Trigonal PbSiAs2 from first principles

PbSiAs2 was built from PbSnAs2 (R3m; itself made from AlP by substitution) by replacing Sn by Si.

Method
We optimised the atoms and lattice with plane-wave PBE+D3(BJ) in GPAW, keeping the symmetry.

Computing times, on virtual CPUs of a shared server
Method | k-points | One run
PBE+D3(BJ) (GPAW) | 10×10×10 | 2.5 min on 6 CPUs
One run is the wall time to compute the 4-atom cell from scratch, at fixed geometry with those k-points, plus any analysis of its bands, orbitals and charges, which differs between methods.

A machine-learned potential finds that this structure, once disturbed, distorts and gains at least 50 meV per atom. The density of states is a broadened average over interpolated bands, and can be 20% or more from the value at the Fermi level itself.

Structure
data_PbSiAs2
_symmetry_space_group_name_H-M 'R3m'
_symmetry_Int_Tables_number 160
_cell_length_a 3.883
_cell_length_b 3.883
_cell_length_c 26.074
_cell_angle_alpha 90
_cell_angle_beta 90
_cell_angle_gamma 120
loop_
_atom_site_label
_atom_site_fract_x
_atom_site_fract_y
_atom_site_fract_z
As1 0 0 0.3599
As2 0 0 0.8981
Si1 0 0 0.987
Pb1 0 0 0.5051

Stability
In PBE+D3(BJ) it is unstable against its elements.

Properties
Property | PBE+D3(BJ)
Formation energy (eV/atom) | 0.153
Volume per atom (Å³) | 28.36
Density of states at E_F (states/eV per atom) | 0.15

It has no band gap in PBE+D3(BJ).